Relaxed structures: C10H3Br2Cl2IN2

Hydrostatic pressure was applied to C10H3Br2Cl2IN2. The atoms and the lattice relaxed at each pressure.

C10H3Br2Cl2IN2 (P1), relaxed in r2SCAN+D3(BJ) (our DFT code):
40
Lattice="6.8645 0.0099 0 -3.2742 8.4404 0.0231 -2.325 -1.0537 11.4792" pbc="T T T"
Br 0.165 0.018 0.381
Cl 3.233 2.071 0.408
C -1.179 4.778 0.515
C -1.757 5.982 0.93
I -0.335 3.458 1.905
Br 0.765 7.495 2.123
C -1.839 6.32 2.369
H 3.066 5.471 2.63
C -0.796 6.958 3.041
C -2.965 5.962 3.103
Cl 3.115 2.599 3.972
H -1.139 0.678 4.097
N 0.727 1.563 4.084
C -0.893 7.175 4.406
C -2.968 6.252 4.462
C -0.391 1.178 4.702
C 1.654 2.17 4.801
H -0.082 7.643 4.952
N -1.968 6.82 5.109
Cl 2.492 5.861 5.403
C -0.606 1.407 6.053
C 1.525 2.481 6.149
H 2.304 3.007 6.684
C 0.355 2.093 6.796
Br 4.668 0.798 6.855
Br -0.892 4.951 7.291
C 0.182 2.449 8.225
C -0.303 3.706 8.591
I 1.223 -0.352 8.766
C 0.552 1.573 9.251
H 2.034 6.116 9.309
N -3.948 4.282 9.7
C -0.365 4.06 9.93
Cl -2.938 1.929 10.038
C -4.475 5.439 10.087
H -0.729 5.036 10.233
C 0.45 2.028 10.573
C -3.504 3.448 10.621
N 0.021 3.234 10.895
C -4.589 5.78 11.427

C10H3Br2Cl2IN2 (P1), relaxed in rVV10 (our DFT code):
40
Lattice="6.8029 -0.0017 0.0092 -3.2589 8.3813 0.0212 -2.2869 -1.0383 11.4302" pbc="T T T"
Br 0.131 0.073 0.372
Cl 3.201 2.003 0.458
C -1.17 4.749 0.489
C -1.753 5.958 0.91
I -0.313 3.41 1.899
Br 0.803 7.46 2.103
C -1.834 6.288 2.358
H 2.997 5.422 2.629
C -0.78 6.917 3.037
C -2.964 5.922 3.098
Cl 3.143 2.595 3.935
H -1.153 0.671 4.044
N 0.726 1.564 4.035
C -0.863 7.114 4.413
C -2.959 6.193 4.469
C -0.399 1.165 4.658
C 1.663 2.164 4.765
H -0.041 7.568 4.966
N -1.945 6.748 5.124
Cl 2.428 5.779 5.431
C -0.609 1.38 6.019
C 1.531 2.465 6.122
H 2.313 2.993 6.666
Br 4.589 0.73 6.841
C 0.355 2.07 6.771
Br -0.91 4.95 7.262
C 0.181 2.425 8.207
C -0.306 3.689 8.579
I 1.245 -0.402 8.728
C 0.554 1.543 9.236
H 2.02 6.117 9.232
N -3.899 4.278 9.61
C -0.364 4.045 9.926
Cl -2.906 1.893 9.953
C -4.429 5.444 10.004
H -0.725 5.029 10.235
C -3.459 3.436 10.54
C 0.453 1.995 10.566
N 0.025 3.21 10.899
C -4.549 5.777 11.354

C10H3Br2Cl2IN2 (P1), relaxed in r2SCAN+rVV10 (our DFT code):
40
Lattice="6.8118 -0.0042 0.0012 -3.2663 8.3959 0.0212 -2.3029 -1.0443 11.4412" pbc="T T T"
Br 0.171 0.021 0.37
Cl 3.21 2.065 0.421
C -1.168 4.74 0.515
C -1.75 5.944 0.925
I -0.322 3.429 1.912
Br 0.759 7.46 2.115
C -1.84 6.283 2.361
H 3.014 5.411 2.617
C -0.802 6.925 3.034
C -2.968 5.922 3.091
Cl 3.116 2.574 3.956
H -1.144 0.66 4.074
N 0.725 1.543 4.062
C -2.975 6.217 4.448
C -0.902 7.145 4.399
C -0.395 1.16 4.68
C 1.651 2.15 4.781
H -0.093 7.616 4.947
N -1.981 6.79 5.098
Cl 2.427 5.813 5.385
C -0.61 1.392 6.03
C 1.52 2.465 6.128
H 2.299 2.994 6.663
Br 4.613 0.773 6.839
C 0.349 2.08 6.772
Br -0.912 4.931 7.255
C 0.173 2.439 8.199
C -0.316 3.696 8.56
I 1.21 -0.357 8.74
C 0.544 1.569 9.227
H 2.018 6.064 9.261
N -3.912 4.244 9.659
C -0.378 4.055 9.898
Cl -2.903 1.892 10.012
C -4.439 5.403 10.041
H -0.743 5.033 10.198
C 0.444 2.028 10.547
C -3.47 3.415 10.585
N 0.013 3.234 10.867
C -4.555 5.747 11.38

C10H3Br2Cl2IN2 (P1), relaxed in HSE06+D3 (VASP):
40
Lattice="7.1155 0.0282 -0.0264 -3.3717 8.5419 -0.014 -2.4568 -1.1414 11.5643" pbc="T T T"
Cl 3.302 2.092 0.332
Br -3.181 8.492 0.4
C -1.225 4.835 0.487
C -1.801 6.036 0.911
I -0.402 3.505 1.855
Br 0.745 7.517 2.102
C -1.868 6.371 2.353
H 3.278 5.574 2.6
C -0.813 6.998 3.014
C -2.992 6.033 3.095
Cl 3.055 2.597 3.988
H -1.208 0.742 4.123
N 0.665 1.602 4.106
C -0.905 7.22 4.378
C -2.989 6.323 4.452
C -0.447 1.224 4.728
C 1.611 2.181 4.82
H -0.087 7.683 4.918
N -1.977 6.88 5.086
Cl 2.738 5.973 5.369
C -0.651 1.433 6.082
C 1.496 2.466 6.173
H 2.29 2.97 6.71
Br 4.875 0.858 6.844
C 0.328 2.09 6.825
Br -0.861 4.955 7.363
C 0.167 2.432 8.26
C -0.307 3.689 8.638
I 1.189 -0.367 8.788
C 0.523 1.541 9.275
H 2.1 6.115 9.365
N -4.122 4.27 9.768
C -0.378 4.019 9.981
Cl -3.099 1.932 10.085
C -4.656 5.417 10.164
H -0.738 4.993 10.296
C 0.414 1.975 10.602
C -3.676 3.428 10.677
N -0.011 3.178 10.935
C -4.773 5.75 11.504

C10H3Br2Cl2IN2 (P1), at 1 GPa, relaxed in r2SCAN+D3(BJ) (our DFT code):
40
Lattice="6.6001 0.0649 0.0093 -3.0789 8.3708 -0.0452 -2.2282 -1.1531 11.0982" pbc="T T T"
Br 0.076 0.086 0.318
C -1.097 4.775 0.411
Cl 3.138 2.068 0.517
C -1.689 5.974 0.811
I -0.232 3.486 1.814
Br 0.738 7.522 2.088
C -1.825 6.28 2.249
H 2.849 5.4 2.434
C 3.646 5.919 2.947
C -0.818 6.921 2.966
H -0.891 0.626 3.763
N 0.944 1.573 3.835
Cl 3.303 2.681 3.848
C -2.996 6.092 4.305
C -0.948 7.078 4.334
C -0.18 1.133 4.405
C 1.828 2.186 4.602
H -0.163 7.544 4.916
N -2.029 6.664 4.995
Cl 2.199 5.669 5.206
C -0.443 1.314 5.753
C 1.644 2.456 5.95
Br 4.587 0.672 6.52
C 0.466 2.017 6.54
H 2.383 2.995 6.528
Br -0.876 4.823 7.011
C 0.238 2.352 7.961
C -0.261 3.605 8.319
I 1.234 -0.459 8.51
H 2.006 6.068 8.805
C 0.586 1.473 8.988
N 2.855 4.233 9.218
Cl -2.783 1.802 9.584
C -4.259 5.336 9.582
C -0.323 3.968 9.655
H -0.683 4.948 9.953
C -3.319 3.337 10.14
C 0.477 1.933 10.305
N 0.064 3.146 10.623
C -4.394 5.678 10.92

C10H3Br2Cl2IN2 (P1), at 1 GPa, relaxed in rVV10 (our DFT code):
40
Lattice="6.5739 0.062 0.0042 -3.0702 8.354 -0.0351 -2.2275 -1.1395 11.0793" pbc="T T T"
Br 0.039 0.136 0.313
C -1.101 4.781 0.391
Cl 3.119 2.001 0.552
C -1.696 5.984 0.799
I -0.225 3.467 1.811
Br 0.77 7.514 2.07
C -1.829 6.281 2.247
H 2.808 5.393 2.434
C 3.614 5.911 2.95
C -0.808 6.914 2.966
H -0.918 0.626 3.738
N 0.929 1.585 3.808
Cl 3.316 2.693 3.825
C -2.991 6.074 4.324
C -0.922 7.058 4.344
C -0.2 1.131 4.385
C 1.824 2.193 4.583
H -0.123 7.513 4.928
N -2.007 6.636 5.017
Cl 2.169 5.641 5.237
C -0.454 1.3 5.744
C 1.641 2.455 5.94
Br 4.537 0.63 6.521
C 0.458 2.009 6.536
H 2.384 2.996 6.525
Br -0.891 4.839 7.008
C 0.23 2.342 7.965
C -0.265 3.602 8.331
I 1.246 -0.499 8.491
H 1.982 6.12 8.755
C 0.577 1.453 8.992
N 2.833 4.267 9.159
Cl -2.792 1.808 9.527
C -4.259 5.381 9.539
C -0.327 3.964 9.675
H -0.683 4.951 9.98
C -3.32 3.363 10.093
C 0.466 1.905 10.318
N 0.058 3.129 10.65
C -4.402 5.71 10.887

C10H3Br2Cl2IN2 (P1), at 1 GPa, relaxed in r2SCAN+rVV10 (our DFT code):
40
Lattice="6.5087 0.1593 0.0013 -2.9168 8.422 -0.1314 -2.2254 -1.3175 10.9363" pbc="T T T"
Br 0.028 0.112 0.342
C -1.028 4.832 0.342
Cl 3.135 2.121 0.515
C -1.623 6.028 0.742
I -0.159 3.55 1.746
Br 0.707 7.642 2.102
C -1.805 6.305 2.18
H 2.804 5.453 2.278
C 3.571 5.986 2.827
C -0.837 6.959 2.936
H -0.689 0.611 3.542
N 1.112 1.619 3.676
Cl 3.436 2.795 3.771
C -0.008 1.126 4.212
C -3.021 6.027 4.197
C -1.005 7.073 4.305
C 1.963 2.231 4.478
N -2.088 6.605 4.925
H -0.252 7.552 4.921
Cl 2.079 5.635 5.044
C -0.3 1.257 5.559
C 1.749 2.453 5.831
Br 4.655 0.634 6.271
C 0.572 1.964 6.383
H 2.459 2.998 6.44
Br -0.84 4.726 6.854
C 0.305 2.272 7.802
C -0.204 3.52 8.162
I 1.27 -0.548 8.356
H 2.055 6.088 8.562
C 0.635 1.387 8.827
N 2.868 4.235 8.978
Cl -2.705 1.696 9.351
C 2.367 5.41 9.351
C -0.273 3.881 9.497
H -0.635 4.861 9.796
C -3.234 3.236 9.907
C 0.512 1.839 10.144
N 0.109 3.056 10.466
C -4.296 5.583 10.688

C10H3Br2Cl2IN2 (P1), at 1 GPa, relaxed in HSE06+D3 (VASP):
40
Lattice="6.8017 0.0075 -0.019 -3.2454 8.3434 0.0069 -2.3347 -1.0746 11.1959" pbc="T T T"
Br 0.099 0.039 0.299
C -1.182 4.743 0.43
Cl 3.166 1.991 0.487
C -1.767 5.941 0.837
I -0.345 3.442 1.814
Br 0.757 7.396 2.041
C -1.852 6.266 2.276
H 2.995 5.416 2.506
C -0.8 6.878 2.949
C -2.973 5.9 3.006
H -1.082 0.652 3.899
N 0.769 1.558 3.928
Cl 3.143 2.595 3.881
C -0.89 7.067 4.316
C -2.969 6.157 4.369
C -0.349 1.152 4.522
C 1.684 2.157 4.666
H -0.073 7.517 4.865
N -1.96 6.705 5.014
Cl 2.453 5.752 5.287
C -0.588 1.354 5.87
C 1.527 2.445 6.012
Br 4.641 0.705 6.624
C 0.353 2.042 6.631
H 2.291 2.969 6.572
Br -0.895 4.88 7.139
C 0.154 2.381 8.057
C -0.331 3.634 8.424
I 1.175 -0.41 8.584
H 1.964 6.043 8.916
C 0.505 1.493 9.072
N 2.849 4.227 9.316
Cl -2.968 1.875 9.695
C 2.319 5.38 9.697
C -0.403 3.973 9.764
H -0.765 4.948 10.073
C -3.515 3.387 10.257
C 0.394 1.935 10.394
N -0.028 3.141 10.723
C -4.609 5.714 11.053

C10H3Br2Cl2IN2 (P1), at 2 GPa, relaxed in r2SCAN+D3(BJ) (our DFT code):
40
Lattice="6.4254 0.1565 -0.0225 -2.8796 8.3565 -0.1374 -2.2385 -1.3316 10.7755" pbc="T T T"
Br -0.015 0.161 0.325
C -1.024 4.825 0.289
Cl 3.077 2.06 0.561
C -1.628 6.014 0.693
I -0.161 3.541 1.691
C -1.827 6.265 2.132
Br 0.682 7.597 2.09
H 2.709 5.395 2.171
C 3.464 5.925 2.736
C -0.865 6.906 2.906
H -0.642 0.579 3.42
N 1.145 1.602 3.584
Cl 3.462 2.79 3.724
C 0.025 1.093 4.102
C -3.056 5.944 4.132
C -1.044 6.994 4.273
C 1.985 2.209 4.401
Cl 1.962 5.53 4.938
N -2.13 6.513 4.875
H -0.3 7.464 4.903
C -0.28 1.205 5.446
C 1.753 2.416 5.751
Br 4.602 0.547 6.119
C 0.574 1.915 6.284
H 2.45 2.963 6.373
Br -0.86 4.659 6.745
C 0.288 2.214 7.698
C -0.222 3.462 8.054
I 1.234 -0.611 8.252
H 1.978 6.087 8.339
C 0.599 1.323 8.721
N 2.788 4.233 8.744
Cl -2.717 1.689 9.13
C 2.286 5.405 9.123
C -0.296 3.823 9.389
C -3.236 3.227 9.692
H -0.652 4.804 9.686
C 0.467 1.773 10.036
N 0.076 2.994 10.357
C -4.306 5.565 10.486

C10H3Br2Cl2IN2 (P1), at 2 GPa, relaxed in rVV10 (our DFT code):
40
Lattice="6.4227 0.1394 -0.0332 -2.9001 8.3486 -0.1177 -2.2525 -1.3042 10.7754" pbc="T T T"
Br -0.041 0.204 0.323
C -1.041 4.835 0.271
Cl 3.054 1.99 0.595
C -1.65 6.026 0.686
I -0.172 3.524 1.691
C -1.846 6.268 2.134
Br 0.703 7.581 2.078
H 2.674 5.379 2.167
C 3.437 5.909 2.735
C -0.871 6.901 2.912
H -0.69 0.584 3.418
N 1.115 1.611 3.575
Cl 3.466 2.788 3.717
C -0.012 1.094 4.103
C -3.072 5.937 4.152
C -1.037 6.981 4.287
C 1.969 2.211 4.399
N -2.131 6.497 4.899
H -0.28 7.441 4.92
Cl 1.929 5.509 4.963
C -0.307 1.2 5.458
C 1.741 2.416 5.759
Br 4.559 0.507 6.139
C 0.555 1.914 6.298
H 2.444 2.965 6.384
Br -0.89 4.681 6.756
C 0.27 2.214 7.719
C -0.235 3.469 8.083
I 1.23 -0.642 8.251
H 1.942 6.147 8.312
C 0.579 1.314 8.743
N 2.76 4.276 8.704
Cl -2.749 1.72 9.089
C 2.251 5.454 9.096
C -0.309 3.831 9.425
C -3.263 3.275 9.666
H -0.66 4.82 9.728
C 0.443 1.758 10.066
N 0.058 2.989 10.399
C -4.346 5.616 10.48

C10H3Br2Cl2IN2 (P1), at 2 GPa, relaxed in r2SCAN+rVV10 (our DFT code):
40
Lattice="6.3934 0.1623 -0.0263 -2.8571 8.3342 -0.1414 -2.2349 -1.3384 10.7448" pbc="T T T"
Br -0.011 0.169 0.325
C -1.008 4.809 0.286
Cl 3.076 2.062 0.565
C -1.612 5.997 0.688
I -0.143 3.532 1.692
C -1.818 6.247 2.124
Br 0.682 7.587 2.087
H 2.689 5.373 2.15
C 3.44 5.907 2.719
C -0.863 6.891 2.902
H -0.634 0.572 3.391
N 1.152 1.6 3.56
Cl 3.465 2.794 3.711
C 0.032 1.086 4.075
C -3.053 5.921 4.118
C -1.046 6.977 4.269
C 1.988 2.206 4.382
Cl 1.931 5.508 4.916
N -2.134 6.492 4.866
H -0.306 7.45 4.903
C -0.275 1.194 5.42
C 1.754 2.409 5.733
Br 4.579 0.538 6.089
C 0.575 1.904 6.26
H 2.448 2.958 6.358
Br -0.875 4.637 6.713
C 0.284 2.202 7.672
C -0.23 3.448 8.026
I 1.226 -0.62 8.227
H 1.966 6.068 8.297
C 0.597 1.314 8.696
N 2.773 4.21 8.705
Cl -2.7 1.662 9.103
C 2.274 5.385 9.083
C -0.303 3.814 9.36
C -3.219 3.202 9.66
H -0.661 4.797 9.655
C 0.466 1.768 10.009
N 0.074 2.989 10.33
C -4.284 5.541 10.449

C10H3Br2Cl2IN2 (P1), at 2 GPa, relaxed in HSE06+D3 (VASP):
40
Lattice="6.5448 0.1285 -0.0247 -2.9699 8.3755 -0.0946 -2.2793 -1.2685 10.8237" pbc="T T T"
Br -0.009 0.111 0.274
C -1.078 4.82 0.307
Cl 3.073 2.016 0.553
C -1.671 6.014 0.707
I -0.247 3.529 1.699
Br 0.708 7.547 2.041
C -1.833 6.287 2.148
H 2.804 5.437 2.25
C 3.586 5.956 2.787
C -0.837 6.916 2.884
H -0.745 0.612 3.521
N 1.054 1.612 3.652
Cl 3.378 2.76 3.749
C -0.063 1.128 4.187
C -3.018 6.02 4.184
C -0.983 7.029 4.253
C 1.913 2.221 4.447
N -2.058 6.581 4.889
H -0.21 7.491 4.853
Cl 2.145 5.623 5.025
C -0.358 1.261 5.531
C 1.694 2.447 5.795
Br 4.644 0.613 6.215
C 0.517 1.969 6.348
H 2.405 2.989 6.404
Br -0.827 4.748 6.848
C 0.253 2.271 7.767
C -0.24 3.519 8.134
I 1.21 -0.544 8.3
H 1.999 6.101 8.401
C 0.564 1.367 8.778
N 2.819 4.258 8.812
Cl -2.812 1.757 9.207
C 2.31 5.423 9.187
C -0.319 3.857 9.473
C -3.329 3.28 9.762
H -0.671 4.835 9.783
C 0.429 1.8 10.098
N 0.037 3.015 10.43
C -4.404 5.618 10.548
